Relaxed structures: Al4Te4BrClI2

In Al4Te4BrClI2, every Te atom was replaced by S or Se. Each began in the structure of Al4Te4BrClI2, and the atoms and the lattice relaxed within its symmetry.

Al4Te4BrClI2 (P1), relaxed in vdW-DF2 (VASP):
12
Lattice="-0.5356 -4.233 6.694 0.53 -4.2283 -6.6931 8.2078 2.121 0.2515" pbc="T T T"
Al 0.644 -4.224 -6.535
I 4.148 -4.221 -4.237
Br 1.885 -4.238 -1.298
Te 5.853 -6.324 -0.819
Te 5.85 -2.126 -0.814
Al 0.099 -4.238 0.178
Al 5.585 -4.227 0.92
Al 5.602 0.008 0.869
Te -0.141 -6.353 1.884
Te -0.146 -2.111 1.869
I 3.632 -4.225 2.557
Cl 1.214 -4.233 5.462

Al4S4BrClI2 (P1), relaxed in HSE06+D3 (VASP):
12
Lattice="-1.4339 -3.743 6.8274 1.4343 -3.741 -6.8278 7.1921 1.8711 -0.9787" pbc="T T T"
Al 8.559 -1.87 -7.704
I 4.884 -3.741 -4.75
Br 1.268 -3.742 -1.705
S 4.842 -5.614 -1.239
S 4.837 -1.87 -1.238
Al 7.122 -1.871 -0.881
Al 4.913 -3.742 0.105
Al 4.916 0 0.105
S -0.001 -5.611 1.439
S 0 -1.873 1.441
I 3.462 -3.742 2.088
Cl -0.246 -3.743 5.263

Al4S4BrClI2 (P1), relaxed in rev-vdW-DF2 (VASP):
12
Lattice="-1.6894 -3.7551 6.6194 1.6896 -3.7543 -6.6205 6.9928 1.8776 -1.2541" pbc="T T T"
Al 8.648 -1.877 -7.743
I 4.97 -3.754 -4.74
Br 1.302 -3.756 -1.71
S 4.645 -5.635 -1.513
S 4.641 -1.874 -1.513
Al 6.955 -1.877 -1.124
Al 4.691 -3.755 -0.16
Al 4.7 0 -0.154
S -0.006 -5.631 1.486
S 0 -1.879 1.489
I 3.296 -3.753 1.893
Cl -0.477 -3.755 5.043

Al4S4BrClI2 (P1), relaxed in vdW-DF2 (VASP):
12
Lattice="-1.4823 -3.846 6.7889 1.4817 -3.8436 -6.7894 7.2564 1.9236 -1.012" pbc="T T T"
Al 8.686 -1.921 -7.727
I 4.944 -3.843 -4.651
Br 1.317 -3.846 -1.782
S 4.864 -5.766 -1.251
S 4.858 -1.921 -1.252
Al 7.202 -1.921 -0.949
Al 4.925 -3.843 0.099
Al 4.926 0 0.098
S 0.004 -5.765 1.413
S 0.004 -1.925 1.415
I 3.475 -3.843 2.15
Cl -0.253 -3.847 5.164

Al4Se4BrClI2 (P1), relaxed in HSE06+D3 (VASP):
12
Lattice="-1.6198 -3.8572 6.9978 1.6195 -3.855 -6.9978 7.3917 1.9287 -1.1855" pbc="T T T"
Al 8.923 -1.927 -8.089
I 5.215 -3.856 -5.016
Br 1.245 -3.856 -1.719
Se 4.888 -5.785 -1.495
Se 4.883 -1.927 -1.494
Al 7.3 -1.927 -1.095
Al 5.043 -3.856 -0.011
Al 5.046 0.001 -0.01
Se 0.059 -5.783 1.575
Se 0.06 -1.93 1.577
I 3.606 -3.856 1.991
Cl -0.459 -3.857 5.414

Al4Se4BrClI2 (P1), relaxed in rev-vdW-DF2 (VASP) (doubtful: it relaxed to a cell whose proportions differ from the given one's by over 8%):
12
Lattice="-1.854 -3.8706 6.7719 1.8545 -3.8697 -6.7724 7.2169 1.9349 -1.4298" pbc="T T T"
Al 9.011 -1.935 -8.095
I 5.284 -3.871 -4.969
Se 4.707 -5.807 -1.745
Br 1.294 -3.872 -1.726
Se 4.701 -1.933 -1.745
Al 7.151 -1.935 -1.324
Al 4.849 -3.871 -0.238
Al 4.856 0 -0.236
Se 0.063 -5.804 1.618
Se 0.067 -1.937 1.62
I 3.445 -3.868 1.817
Cl -0.654 -3.87 5.176

Al4Se4BrClI2 (P1), relaxed in vdW-DF2 (VASP):
12
Lattice="-1.7741 -3.985 6.9783 1.7725 -3.9827 -6.9785 7.5014 1.994 -1.3252" pbc="T T T"
Al 9.203 -1.99 -8.223
I 5.386 -3.982 -5.026
Br 1.306 -3.986 -1.778
Se 4.932 -5.973 -1.617
Se 4.927 -1.99 -1.618
Al 7.427 -1.99 -1.252
Al 5.073 -3.981 -0.104
Al 5.073 0.002 -0.106
Se 0.056 -5.974 1.588
Se 0.056 -1.995 1.59
I 3.63 -3.979 1.967
Cl -0.567 -3.987 5.347

Al4Se4BrClI2 (P1), held on the lattice of Al4Te4BrClI2, relaxed in HSE06+D3 (VASP):
12
Lattice="-0.5277 -4.0916 6.7863 0.5258 -4.0898 -6.7855 7.9939 2.0472 0.2449" pbc="T T T"
Al 8.504 -2.041 -6.417
I 4.232 -4.087 -4.232
Br 1.653 -4.091 -1.374
Se 5.698 -6.128 -0.469
Se 5.697 -2.051 -0.467
Al 7.975 -2.046 0.374
Al 5.564 0.003 0.93
Al 5.563 -4.09 0.953
Se 7.855 -4.091 1.777
Se 7.847 0.003 1.772
I 3.739 -4.089 2.616
Cl 1.007 -4.094 5.508

Al4Se4BrClI2 (P1), held on the lattice of Al4Te4BrClI2, relaxed in rev-vdW-DF2 (VASP):
12
Lattice="-0.5426 -4.0877 6.4835 0.5454 -4.0896 -6.4845 7.8755 2.0416 0.2045" pbc="T T T"
Al 0.574 -4.084 -6.33
I 4.063 -4.094 -4.09
Br 1.749 -4.085 -1.308
Se 5.639 -6.121 -0.601
Se 5.643 -2.062 -0.595
Al 0.028 -4.093 0.176
Al 5.445 0 0.817
Al 5.444 -4.094 0.863
Se 7.727 -4.098 1.806
Se 7.71 0.005 1.795
I 3.57 -4.093 2.512
Cl 1.056 -4.086 5.224

Al4Se4BrClI2 (P1), held on the lattice of Al4Te4BrClI2, relaxed in vdW-DF2 (VASP):
12
Lattice="-0.5325 -4.232 6.6882 0.5238 -4.2288 -6.6871 8.2158 2.1237 0.2568" pbc="T T T"
Al 0.54 -4.227 -6.556
I 4.264 -4.215 -4.174
Br 1.756 -4.238 -1.353
Se 5.897 -6.323 -0.517
Se 5.903 -2.121 -0.511
Al 0.012 -4.239 0.148
Al 5.684 -4.224 0.949
Al 5.69 0.011 0.903
Se 8.036 -4.231 1.833
Se 8.025 0.012 1.82
I 3.782 -4.218 2.623
Cl 1.081 -4.238 5.407
